Relaxed structures: CdO

Films of CdO with (110) faces were cut to different thicknesses. Each has the bulk's composition, and bare surfaces. The in-plane lattice was held at the bulk's, and all atoms relaxed.

The (110) surface of CdO (F-43m), 5.4 Å film, relaxed in PBEsol (VASP):
6
Lattice="5.0734 0 0 0 3.5874 0 0 0 16.5831" pbc="T T F"
O 1.349 0 6.481
Cd 2.377 1.794 6.7
Cd 0.068 0 8.292
O 3.896 1.794 8.292
Cd 2.377 1.794 9.883
O 1.349 0 10.102

The (110) surface of CdO (F-43m), 7.2 Å film, relaxed in PBEsol (VASP):
8
Lattice="5.0734 0 0 0 3.5874 0 0 0 18.3747" pbc="T T F"
O 1.344 0 6.455
Cd 2.357 1.794 6.777
Cd 0.04 0 8.204
O 3.87 1.794 8.334
O 1.333 0 10.041
Cd 2.576 1.794 10.171
Cd 4.893 0 11.598
O 3.881 1.794 11.919

The (110) surface of CdO (F-43m), 9.0 Å film, relaxed in PBEsol (VASP):
10
Lattice="5.0734 0 0 0 3.5874 0 0 0 20.1662" pbc="T T F"
O 1.319 0 6.467
Cd 2.337 1.794 6.74
Cd 0.046 0 8.253
O 3.866 1.794 8.288
O 1.309 0 10.083
Cd 2.58 1.794 10.083
Cd 0.046 0 11.913
O 3.866 1.794 11.878
Cd 2.337 1.794 13.426
O 1.319 0 13.699

The (110) surface of CdO (F-43m), 10.7 Å film, relaxed in PBEsol (VASP):
12
Lattice="5.0734 0 0 0 3.5874 0 0 0 21.9578" pbc="T T F"
O 1.314 0 6.457
Cd 2.328 1.794 6.757
Cd 0.028 0 8.23
O 3.852 1.794 8.305
O 1.312 0 10.047
Cd 2.582 1.794 10.125
Cd 0.045 0 11.833
O 3.849 1.794 11.91
O 1.316 0 13.652
Cd 2.564 1.794 13.728
Cd 4.864 0 15.201
O 3.851 1.794 15.5
